HfTa2VC2 (Pm)

HfTa2VC2 was built from TiTa2VC2 (Pm; itself made from Ta2C by substitution) by replacing Ti by Hf.

How was it computed?
The geometry is from r2SCAN (our DFT code, 500 eV cutoff) under symmetry constraints. Values from PBEsol (our DFT code) follow a separate relaxation.

Computing times, on virtual CPUs of a shared AMD EPYC server
Method | k-points | One run
r2SCAN (our DFT code) | 8×12×7 | 88 s on 1 CPU
PBEsol (our DFT code) | 8×12×7 | 72 s on 1 CPU
r2SCAN-L (VASP) | 8×12×7 | not given
r2SCAN+SOC (our DFT code) | 8×12×7 | 2.9 min on 2 CPUs
HSE06 (our DFT code) | 7×10×6 | 88 s on 4 CPUs
One run is the wall time to compute the 6-atom cell from scratch, at fixed geometry with those k-points, plus any analysis of its bands, orbitals and charges, which differs between methods.

The formation energy's elemental references include diamond-cubic C. The plasma energy is the unscreened one, from the bands' slopes on the Fermi surface, which was sampled on a fine grid of its own, and not on the k-mesh. It is not the plasmon's energy, which is shifted by transitions between bands. Among metals that have been measured, Drude fits to optical data mostly come within 10% of such values for simple and noble metals. They are up to about 40% lower for transition metals and their compounds, and lower still for strongly correlated ones. The mean over directions is a root mean square. Spin-orbit coupling can matter with Hf and Ta: in tests on metals with 5d elements, it lowered the plasma energy by 5% typically and 17% at most. The product ρλ of resistivity and mean free path follows from the Fermi surface alone, which was sampled on a fine grid of its own, and not on the k-mesh. It assumes one mean free path λ for all electrons, and gives neither ρ nor λ by itself. The smaller it is, the less resistivity a thin film's or wire's surfaces add. As a guide to real films it is rough: among metals that have been measured, fits to resistivity against thickness match it for some, and are larger for most, at times tenfold. The mean over directions is a harmonic one. Spin-orbit coupling can matter with Hf and Ta: in tests on W and Pt, it raised ρλ by 10 to 25%.

Where are the atoms?
Monoclinic, Pm (No. 6), with a = 4.935 Å, b = 3.089 Å, c = 5.378 Å, β = 91.1°
C 1a (0.982, 0, 0.009), 1b (0.995, 1/2, 0.490)
Hf 1b (0.261, 1/2, 0.842)
V 1b (0.758, 1/2, 0.162)
Ta 1a (0.752, 0, 0.662), 1a (0.251, 0, 0.335)

What does the calculation predict?
Property | r2SCAN | PBEsol
Formation energy (eV/atom) | −0.629 | −0.560
Volume per atom (Å³) | 13.66 | 13.41
Drude plasma energy (mean over directions), in eV | 3.50 | 3.44
Resistivity times mean free path, ρλ (mean over directions), in 10⁻¹⁶ Ω m² | 13.9 | 13.2

It has no band gap in r2SCAN, and the states at the Fermi level are mainly Ta d and V d. It has none in HSE06 either.

What is known of its stability?
At 0 K, PBEsol finds it unstable against strain.